Relaxed structures: Al2Cu

Hydrostatic pressure was applied to Al2Cu. The atoms and the lattice relaxed at each pressure.

Al2Cu (Fm-3m), at 5 GPa, relaxed in PBEsol (Quantum ESPRESSO):
{"group": "Fm-3m", "cell": {"a": 5.638}, "sites": [["Al", "8c", 0.25, 0.25, 0.25], ["Cu", "4b", 0, 0, 0.5]]}

Al2Cu (Fm-3m), at 10 GPa, relaxed in PBEsol (Quantum ESPRESSO):
{"group": "Fm-3m", "cell": {"a": 5.571}, "sites": [["Al", "8c", 0.25, 0.25, 0.25], ["Cu", "4b", 0, 0, 0.5]]}

Al2Cu (Fm-3m), at 20 GPa, relaxed in PBEsol (Quantum ESPRESSO):
{"group": "Fm-3m", "cell": {"a": 5.46}, "sites": [["Al", "8c", 0.25, 0.25, 0.25], ["Cu", "4b", 0, 0, 0.5]]}
